Relaxed structures: SnSb

Films of SnSb with (001) faces were cut to different thicknesses. Each has the bulk's composition, and bare surfaces. The in-plane lattice was held at the bulk's, and all atoms relaxed.

The (001) surface of SnSb (Fm-3m), 6.1 Å film, relaxed in PBEsol (VASP):
4
Lattice="4.3061 0 0 0 4.3061 0 0 0 16.0449" pbc="T T F"
Sb 2.153 2.153 6.236
Sn 0 0 6.894
Sn 2.153 2.153 9.151
Sb 0 0 9.809

The (001) surface of SnSb (Fm-3m), 9.1 Å film, relaxed in PBEsol (VASP):
6
Lattice="4.3061 0 0 0 4.3061 0 0 0 19.0897" pbc="T T F"
Sb 2.153 2.153 6.53
Sn 0 0 6.598
Sb 0 0 9.545
Sn 2.153 2.153 9.545
Sn 0 0 12.492
Sb 2.153 2.153 12.559

The (001) surface of SnSb (Fm-3m), 12.2 Å film, relaxed in PBEsol (VASP):
8
Lattice="4.3061 0 0 0 4.3061 0 0 0 22.1346" pbc="T T F"
Sb 2.153 2.153 6.108
Sn 0 0 6.688
Sn 2.153 2.153 9.07
Sb 0 0 9.634
Sb 2.153 2.153 12.501
Sn 0 0 13.065
Sn 2.153 2.153 15.446
Sb 0 0 16.026

The (001) surface of SnSb (Fm-3m), 15.2 Å film, relaxed in PBEsol (VASP):
10
Lattice="4.3061 0 0 0 4.3061 0 0 0 25.1794" pbc="T T F"
Sb 2.153 2.153 6.533
Sn 0 0 6.64
Sb 0 0 9.55
Sn 2.153 2.153 9.492
Sn 0 0 12.59
Sb 2.153 2.153 12.59
Sb 0 0 15.63
Sn 2.153 2.153 15.687
Sn 0 0 18.539
Sb 2.153 2.153 18.647
